Relaxed structures: MgCd3Zn2S6

In MgCd3Zn2S6, every S atom was replaced by O or Te. Each began in the structure of MgCd3Zn2S6, and the atoms and the lattice relaxed within its symmetry.

MgCd3Zn2O6 (Cm), relaxed in HSE06 (VASP):
{"group": "Cm", "cell": {"a": 18.178, "b": 3.411, "c": 5.435, "beta": 90.16}, "sites": [["Cd", "2a", 0.0495, 0.5, 0.4888], ["Cd", "2a", 0.1123, 0, 0.9898], ["Cd", "2a", 0.2848, 0.5, 0.9999], ["Mg", "2a", 0.4411, 0, 0.991], ["O", "2a", 0.0437, 0.5, 0.8954], ["O", "2a", 0.1209, 0, 0.3972], ["O", "2a", 0.2243, 0, 0.8612], ["O", "2a", 0.2795, 0.5, 0.4072], ["O", "2a", 0.3983, 0.5, 0.864], ["O", "2a", 0.4327, 0, 0.3601], ["Zn", "2a", 0.2259, 0, 0.4983], ["Zn", "2a", 0.3869, 0.5, 0.497]]}

MgCd3Zn2O6 (Cm), relaxed in PBEsol (VASP):
{"group": "Cm", "cell": {"a": 18.121, "b": 3.391, "c": 5.418, "beta": 90.15}, "sites": [["Cd", "2a", 0.0494, 0.5, 0.4876], ["Cd", "2a", 0.1127, 0, 0.989], ["Cd", "2a", 0.2848, 0.5, 0.0021], ["Mg", "2a", 0.4405, 0, 0.9918], ["O", "2a", 0.0434, 0.5, 0.8947], ["O", "2a", 0.1218, 0, 0.3969], ["O", "2a", 0.2244, 0, 0.8584], ["O", "2a", 0.2797, 0.5, 0.4092], ["O", "2a", 0.3981, 0.5, 0.8632], ["O", "2a", 0.4321, 0, 0.362], ["Zn", "2a", 0.2263, 0, 0.4966], ["Zn", "2a", 0.387, 0.5, 0.4985]]}

MgCd3Zn2O6 (Cm), relaxed in r2SCAN (VASP):
{"group": "Cm", "cell": {"a": 18.223, "b": 3.396, "c": 5.405, "beta": 90.21}, "sites": [["Cd", "2a", 0.2147, 0, 0.9987], ["Cd", "2a", 0.3873, 0.5, 0.0127], ["Cd", "2a", 0.451, 0, 0.514], ["Mg", "2a", 0.0594, 0.5, 0.0094], ["O", "2a", 0.0682, 0.5, 0.6398], ["O", "2a", 0.1015, 0, 0.1366], ["O", "2a", 0.2201, 0, 0.5888], ["O", "2a", 0.2757, 0.5, 0.1398], ["O", "2a", 0.3781, 0.5, 0.6011], ["O", "2a", 0.4573, 0, 0.1036], ["Zn", "2a", 0.113, 0, 0.5028], ["Zn", "2a", 0.2737, 0.5, 0.5027]]}
